Relaxed structures: Ba2ThCu2S5

In Ba2ThCu2S5, one Cu atom in 6 was replaced by Mg, Mn or Zn. All runs used one cell of 30 atoms, in which the atoms and the lattice relaxed.

Ba2ThCu2S5 (C2/m), relaxed in r2SCAN+rVV10:
{"group": "C2/m", "cell": {"a": 13.568, "b": 4.107, "c": 9.381, "beta": 115.64}, "sites": [["Ba", "4i", 0.1762, 0, 0.6919], ["Cu", "4i", 0.0531, 0.5, 0.2985], ["S", "2d", 0, 0.5, 0.5], ["S", "4i", 0.1149, 0.5, 0.9314], ["S", "4i", 0.1462, 0, 0.3147], ["Th", "2a", 0, 0, 0]]}

Ba2ThCu2S5 (C2/m), relaxed in PBE0:
{"group": "C2/m", "cell": {"a": 13.677, "b": 4.14, "c": 9.451, "beta": 115.66}, "sites": [["Ba", "4i", 0.1748, 0, 0.6891], ["Cu", "4i", 0.0544, 0.5, 0.2994], ["S", "2d", 0, 0.5, 0.5], ["S", "4i", 0.1129, 0.5, 0.9334], ["S", "4i", 0.1475, 0, 0.3108], ["Th", "2a", 0, 0, 0]]}

Mg substituting for Cu in Ba2ThCu2S5 (C2/m), 1 in 6, relaxed in r2SCAN:
30
Lattice="-6.855 -6.1859 0.0048 -6.855 6.1859 0.0048 4.1353 0 -8.564" pbc="T T T"
Th -2.73 -2.118 -8.491
Th -9.561 0 -8.522
Th -2.73 2.118 -8.491
S -4.545 0 -7.971
S -4.584 -4.15 -7.916
S -4.584 4.15 -7.916
Ba -6.367 -2.092 -6.072
Ba -6.367 2.092 -6.072
Cu -3.216 -4.15 -5.965
Cu -3.173 0 -6.048
Cu -3.216 4.15 -5.965
S -2.004 -2.068 -5.858
Ba 0.483 0 -5.924
S -2.004 2.068 -5.858
S -8.837 0 -5.837
S -4.74 0 -4.368
S -4.8 -4.087 -4.272
S -4.8 4.087 -4.272
Mg -6.409 0 -2.751
S -7.608 -2.11 -2.64
Ba -3.16 -2.064 -2.589
Ba -10.179 0 -2.553
S -0.688 0 -2.648
S -7.608 2.11 -2.64
Ba -3.16 2.064 -2.589
Cu -6.332 -4.147 -2.537
Cu -6.332 4.147 -2.537
S -5.049 0 -0.658
S -4.987 -4.114 -0.599
S -4.987 4.114 -0.599

Mg substituting for Cu in Ba2ThCu2S5 (C2/m), 1 in 6, relaxed in PBEsol:
30
Lattice="-6.75 -6.1027 0.0158 -6.75 6.1027 0.0158 4.0857 0 -8.4164" pbc="T T T"
Th -2.674 -2.092 -8.339
Th -9.395 0 -8.348
Th -2.674 2.092 -8.339
S -4.521 -4.1 -7.766
S -4.481 0 -7.836
S -4.521 4.1 -7.766
Ba -6.258 -2.064 -5.954
Cu -3.099 0 -5.953
Ba -6.258 2.064 -5.954
Cu -3.144 -4.092 -5.861
Cu -3.144 4.092 -5.861
Ba 0.481 0 -5.827
S -1.958 -2.042 -5.721
S -8.681 0 -5.675
S -1.958 2.042 -5.721
S -4.646 0 -4.293
S -4.718 -4.031 -4.187
S -4.718 4.031 -4.187
Mg -6.337 0 -2.708
S -7.504 -2.115 -2.61
S -0.68 0 -2.623
S -7.504 2.115 -2.61
Cu -6.239 -4.098 -2.467
Ba -3.118 -2.027 -2.52
Ba -10.015 0 -2.486
Ba -3.118 2.027 -2.52
Cu -6.239 4.098 -2.467
S -4.881 -4.061 -0.575
S -4.951 0 -0.627
S -4.881 4.061 -0.575

Mg substituting for Cu in Ba2ThCu2S5 (C2/m), 1 in 6, relaxed in r2SCAN+rVV10:
30
Lattice="-6.8128 -6.1608 0.021 -6.8128 6.1608 0.021 4.1301 0 -8.5011" pbc="T T T"
Th -2.694 -2.111 -8.415
Th -9.481 0 -8.426
Th -2.694 2.111 -8.415
S -4.513 0 -7.906
S -4.553 -4.135 -7.848
S -4.553 4.135 -7.848
Ba -6.314 -2.084 -6.006
Cu -3.134 0 -5.99
Ba -6.314 2.084 -6.006
Cu -3.176 -4.132 -5.905
Ba 0.49 0 -5.889
Cu -3.176 4.132 -5.905
S -1.976 -2.06 -5.783
S -1.976 2.06 -5.783
S -8.764 0 -5.742
S -4.695 0 -4.32
S -4.758 -4.072 -4.224
S -4.758 4.072 -4.224
Mg -6.371 0 -2.722
S -7.556 -2.109 -2.624
S -0.682 0 -2.644
S -7.556 2.109 -2.624
Cu -6.292 -4.134 -2.502
Ba -3.138 -2.053 -2.542
Ba -10.103 0 -2.497
Ba -3.138 2.053 -2.542
Cu -6.292 4.134 -2.502
S -4.94 -4.098 -0.574
S -5.004 0 -0.631
S -4.94 4.098 -0.574

Mg substituting for Cu in Ba2ThCu2S5 (C2/m), 1 in 6, relaxed in HSE06:
30
Lattice="-6.852 -6.194 0.0158 -6.852 6.194 0.0158 4.1472 0 -8.5885" pbc="T T T"
Th -2.716 -2.121 -8.503
Th -9.545 0 -8.526
Th -2.716 2.121 -8.503
S -4.519 0 -7.99
S -4.56 -4.151 -7.941
S -4.56 4.151 -7.941
Ba -6.326 -2.095 -6.089
Ba -6.326 2.095 -6.089
Cu -3.179 -4.158 -5.961
Cu -3.14 0 -6.042
Cu -3.179 4.158 -5.961
S -1.95 -2.069 -5.89
S -8.771 0 -5.866
Ba 0.52 0 -5.942
S -1.95 2.069 -5.89
S -4.743 0 -4.359
S -4.788 -4.094 -4.273
S -4.788 4.094 -4.273
Mg -6.427 0 -2.75
S -7.641 -2.094 -2.606
Ba -3.174 -2.069 -2.586
S -0.726 0 -2.63
S -7.641 2.094 -2.606
Ba -3.174 2.069 -2.586
Cu -6.352 -4.143 -2.546
Ba -10.202 0 -2.519
Cu -6.352 4.143 -2.546
S -5.068 0 -0.654
S -4.997 -4.116 -0.576
S -4.997 4.116 -0.576

Mn substituting for Cu in Ba2ThCu2S5 (C2/m), 1 in 6, spin-polarized, relaxed in r2SCAN:
30
Lattice="-6.8849 -6.159 -0.0107 -6.8849 6.159 -0.0107 4.1341 0 -8.5158" pbc="T T T"
Th -2.779 -1.984 -8.52
Th -9.632 0 -8.527
Th -2.779 1.984 -8.52
S -4.578 -4.091 -7.936
S -4.692 0 -7.855
S -4.578 4.091 -7.936
Cu -3.252 -4.099 -5.974
Ba -6.457 -2.074 -5.967
Cu -3.25 0 -5.975
Ba -6.457 2.074 -5.967
Cu -3.252 4.099 -5.974
S -2.037 -2.035 -5.86
S -8.922 0 -5.854
Ba 0.456 0 -5.889
S -2.037 2.035 -5.86
S -4.812 -4.084 -4.267
S -4.809 0 -4.278
S -4.812 4.084 -4.267
S -7.611 -2.082 -2.708
S -0.699 0 -2.667
S -7.611 2.082 -2.708
Cu -6.365 -4.127 -2.559
Ba -3.159 -2.055 -2.603
Ba -10.141 0 -2.611
Mn -6.398 0 -2.577
Ba -3.159 2.055 -2.603
Cu -6.365 4.127 -2.559
S -5.063 -4.08 -0.596
S -4.908 0 -0.628
S -5.063 4.08 -0.596

Mn substituting for Cu in Ba2ThCu2S5 (C2/m), 1 in 6, spin-polarized, relaxed in PBEsol:
30
Lattice="-6.7334 -6.0892 -0.0173 -6.7334 6.0892 -0.0173 4.0347 0 -8.3617" pbc="T T T"
Th -2.702 -2.04 -8.362
Th -9.431 0 -8.389
Th -2.702 2.04 -8.362
S -4.542 -4.065 -7.786
S -4.546 0 -7.783
S -4.542 4.065 -7.786
Cu -3.176 -4.067 -5.88
Ba -6.311 -2.045 -5.873
Cu -3.166 0 -5.898
Ba -6.311 2.045 -5.873
Cu -3.176 4.067 -5.88
Ba 0.433 0 -5.8
S -1.999 -2.028 -5.718
S -8.724 0 -5.735
S -1.999 2.028 -5.718
S -4.723 -4.035 -4.197
S -4.699 0 -4.21
S -4.723 4.035 -4.197
S -7.44 -2.034 -2.68
S -7.44 2.034 -2.68
Ba -9.919 0 -2.576
Mn -6.259 0 -2.566
S -0.698 0 -2.645
Cu -6.252 -4.069 -2.502
Ba -3.097 -2.041 -2.543
Ba -3.097 2.041 -2.543
Cu -6.252 4.069 -2.502
S -4.891 -4.056 -0.603
S -4.887 0 -0.614
S -4.891 4.056 -0.603

Mn substituting for Cu in Ba2ThCu2S5 (C2/m), 1 in 6, spin-polarized, relaxed in r2SCAN+rVV10:
30
Lattice="-6.8423 -6.1294 0.0031 -6.8423 6.1294 0.0031 4.1254 0 -8.4574" pbc="T T T"
Th -2.746 -1.977 -8.449
Th -9.554 0 -8.44
Th -2.746 1.977 -8.449
S -4.551 -4.074 -7.872
S -4.551 4.074 -7.872
S -4.665 0 -7.796
Cu -3.214 -4.08 -5.918
Ba -6.406 -2.066 -5.917
Cu -3.214 0 -5.923
Ba 0.468 0 -5.859
Ba -6.406 2.066 -5.917
Cu -3.214 4.08 -5.918
S -2.01 -2.026 -5.792
S -8.851 0 -5.771
S -2.01 2.026 -5.792
S -4.772 -4.066 -4.223
S -4.768 0 -4.238
S -4.772 4.066 -4.223
S -7.562 -2.074 -2.691
S -0.693 0 -2.663
S -7.562 2.074 -2.691
Ba -3.136 -2.046 -2.562
Ba -10.069 0 -2.552
Mn -6.355 0 -2.552
Ba -3.136 2.046 -2.562
Cu -6.326 -4.105 -2.528
Cu -6.326 4.105 -2.528
S -5.013 -4.059 -0.574
S -4.865 0 -0.606
S -5.013 4.059 -0.574

Mn substituting for Cu in Ba2ThCu2S5 (C2/m), 1 in 6, spin-polarized, relaxed in HSE06:
30
Lattice="-6.8902 -6.1718 0.0011 -6.8902 6.1718 0.0011 4.1519 0 -8.5414" pbc="T T T"
Th -2.766 -1.989 -8.523
Th -9.624 0 -8.524
Th -2.766 1.989 -8.523
S -4.555 -4.106 -7.961
S -4.555 4.106 -7.961
S -4.67 0 -7.874
Cu -3.22 -4.111 -5.97
Ba -6.422 -2.078 -6.002
Cu -3.207 0 -5.979
Ba -6.422 2.078 -6.002
Cu -3.22 4.111 -5.97
S -1.982 -2.04 -5.887
S -8.869 0 -5.87
Ba 0.483 0 -5.888
S -1.982 2.04 -5.887
S -4.811 -4.085 -4.268
S -4.801 0 -4.29
S -4.811 4.085 -4.268
S -7.661 -2.08 -2.67
S -7.661 2.08 -2.67
Cu -6.388 -4.134 -2.559
Ba -3.179 -2.061 -2.591
Ba -10.181 0 -2.596
Mn -6.42 0 -2.609
S -0.738 0 -2.646
Ba -3.179 2.061 -2.591
Cu -6.388 4.134 -2.559
S -5.08 -4.093 -0.57
S -4.935 0 -0.626
S -5.08 4.093 -0.57

Mn substituting for Cu in Ba2ThCu2S5 (C2/m), 1 in 6, spin-polarized, relaxed in PBE0:
30
Lattice="-6.8899 -6.1701 0.002 -6.8899 6.1701 0.002 4.1528 0 -8.5343" pbc="T T T"
Th -2.765 -1.983 -8.517
Th -9.623 0 -8.516
Th -2.765 1.983 -8.517
S -4.554 -4.102 -7.956
S -4.554 4.102 -7.956
S -4.675 0 -7.865
Cu -3.22 -4.108 -5.965
Ba -6.425 -2.078 -5.991
Cu -3.209 0 -5.972
Ba -6.425 2.078 -5.991
Cu -3.22 4.108 -5.965
S -1.983 -2.038 -5.88
S -8.87 0 -5.861
Ba 0.483 0 -5.885
S -1.983 2.038 -5.88
S -4.81 -4.085 -4.263
S -4.802 0 -4.283
S -4.81 4.085 -4.263
S -7.659 -2.08 -2.672
S -7.659 2.08 -2.672
Cu -6.386 -4.133 -2.557
Ba -3.176 -2.06 -2.59
Ba -10.177 0 -2.592
Mn -6.418 0 -2.599
S -0.737 0 -2.647
Ba -3.176 2.06 -2.59
Cu -6.386 4.133 -2.557
S -5.079 -4.091 -0.566
S -4.925 0 -0.62
S -5.079 4.091 -0.566

Zn substituting for Cu in Ba2ThCu2S5 (C2/m), 1 in 6, relaxed in r2SCAN:
30
Lattice="-6.8383 -6.1617 -0.0198 -6.8383 6.1617 -0.0198 4.0948 0 -8.5321" pbc="T T T"
Th -9.578 0 -8.556
Th -2.754 -2.089 -8.5
Th -2.754 2.089 -8.5
S -4.613 -4.119 -7.93
S -4.588 0 -7.943
S -4.613 4.119 -7.93
Cu -3.241 -4.121 -5.988
Ba -6.394 -2.071 -6.038
Cu -3.196 0 -6.036
Ba -6.394 2.071 -6.038
Cu -3.241 4.121 -5.988
S -2.033 -2.053 -5.855
S -8.863 0 -5.881
Ba 0.462 0 -5.904
S -2.033 2.053 -5.855
S -4.798 -4.076 -4.283
S -4.781 0 -4.321
S -4.798 4.076 -4.283
S -7.554 -2.043 -2.683
Zn -6.354 0 -2.694
S -0.7 0 -2.662
S -7.554 2.043 -2.683
Cu -6.325 -4.12 -2.557
Ba -3.163 -2.066 -2.597
Ba -10.114 0 -2.609
Ba -3.163 2.066 -2.597
Cu -6.325 4.12 -2.557
S -5.009 0 -0.68
S -4.976 -4.097 -0.624
S -4.976 4.097 -0.624

Zn substituting for Cu in Ba2ThCu2S5 (C2/m), 1 in 6, relaxed in PBEsol:
30
Lattice="-6.731 -6.0725 -0.0101 -6.731 6.0725 -0.0101 4.0423 0 -8.3892" pbc="T T T"
Th -2.699 -2.06 -8.353
Th -9.414 0 -8.393
Th -2.699 2.06 -8.353
S -4.556 -4.062 -7.787
S -4.528 0 -7.809
S -4.556 4.062 -7.787
Cu -3.174 -4.06 -5.891
Ba -6.287 -2.039 -5.926
Cu -3.13 0 -5.94
Ba -6.287 2.039 -5.926
Cu -3.174 4.06 -5.891
Ba 0.459 0 -5.811
S -1.989 -2.027 -5.723
S -8.711 0 -5.734
S -1.989 2.027 -5.723
S -4.717 -4.017 -4.202
S -4.691 0 -4.245
S -4.717 4.017 -4.202
S -7.442 -2.033 -2.656
S -7.442 2.033 -2.656
Zn -6.262 0 -2.629
S -0.69 0 -2.642
Cu -6.232 -4.059 -2.492
Ba -3.113 -2.032 -2.536
Ba -9.945 0 -2.546
Ba -3.113 2.032 -2.536
Cu -6.232 4.059 -2.492
S -4.869 -4.039 -0.603
S -4.902 0 -0.648
S -4.869 4.039 -0.603

Zn substituting for Cu in Ba2ThCu2S5 (C2/m), 1 in 6, relaxed in r2SCAN+rVV10:
30
Lattice="-6.7956 -6.1343 -0.0031 -6.7956 6.1343 -0.0031 4.0899 0 -8.472" pbc="T T T"
Th -9.497 0 -8.462
Th -2.716 -2.081 -8.425
Th -2.716 2.081 -8.425
S -4.582 -4.101 -7.862
S -4.556 0 -7.879
S -4.582 4.101 -7.862
Ba -6.34 -2.061 -5.978
Cu -3.158 0 -5.977
Ba -6.34 2.061 -5.978
Cu -3.202 -4.103 -5.929
Ba 0.47 0 -5.874
Cu -3.202 4.103 -5.929
S -2.004 -2.046 -5.782
S -8.79 0 -5.788
S -2.004 2.046 -5.782
S -4.736 0 -4.274
S -4.758 -4.059 -4.237
S -4.758 4.059 -4.237
S -7.502 -2.038 -2.665
Zn -6.312 0 -2.66
S -0.693 0 -2.659
S -7.502 2.038 -2.665
Ba -3.138 -2.056 -2.553
Ba -10.037 0 -2.556
Ba -3.138 2.056 -2.553
Cu -6.285 -4.101 -2.523
Cu -6.285 4.101 -2.523
S -4.928 -4.079 -0.599
S -4.96 0 -0.65
S -4.928 4.079 -0.599
